Crystal record: TiMoS5 (Pmn21)

The starting structure is that of Ta2O5 (Pmmn), with O replaced by S and Ta replaced by equal parts of Ti and Mo in one ordered arrangement.

The geometry is from PBEsol (GPAW, 550 eV cutoff) under symmetry constraints. Values from the machine-learned potential PET-MAD-S 1.6 follow a separate relaxation.

Computing times, on virtual CPUs of a shared server
Method | k-points | One run
PBEsol (GPAW) | 6×6×2 | 2.6 min on 6 CPUs
TPSS (Quantum ESPRESSO) | 6×6×2 | not given
PET-MAD-S 1.6 | n/a | under 1 s on 1 CPU
One run is the wall time to compute the 14-atom cell from scratch, at fixed geometry with those k-points, plus any analysis of its bands, orbitals and charges, which differs between methods.

A machine-learned potential finds that this structure, once disturbed, distorts and gains at least 67 meV per atom. The density of states is a broadened average over interpolated bands, and can be 20% or more from the value at the Fermi level itself. The formation energy's elemental references include the S8 molecule. A review of the runs doubts the volume per atom, density of states and formation energy, as the cell's symmetry or starting geometry may have kept it from a lower structure.

{"space_group": "Pmn21 (No. 31)", "abc_angstrom": [4.663, 4.862, 14.113], "angles": [90, 90, 90], "sites": [["S", "2a", 0, 0.0237, 0.3267], ["S", "2a", 0, 0.9608, 0.6676], ["S", "2a", 0, 0.4795, 0.1746], ["S", "2a", 0, 0.5124, 0.8421], ["S", "2a", 0, 0.9692, 0.0006], ["Ti", "2a", 0, 0.0661, 0.8336], ["Mo", "2a", 0, 0.9097, 0.1549]]}

Property | PBEsol | PET-MAD-S 1.6
Formation energy (eV/atom) | −0.526 | −0.684
Volume per atom (Å³) | 22.85 | 25.79
Bulk modulus (GPa) | n/a | 26
Density of states within 0.4 eV of E_F (states/eV per atom) | 0.47 | n/a

It has no band gap in PBEsol, and the states at the Fermi level are mainly S p and Mo d. Local-orbital PBE in the program CP2K has no result, as its relaxation didn't settle in 14 steps. The tight-binding model GFN1-xTB has no result, as it relaxes the crystal to another structure.

At 0 K, PET-MAD-S 1.6 finds it unstable, with imaginary vibration in a supercell of 56 atoms (down to 41i cm⁻¹).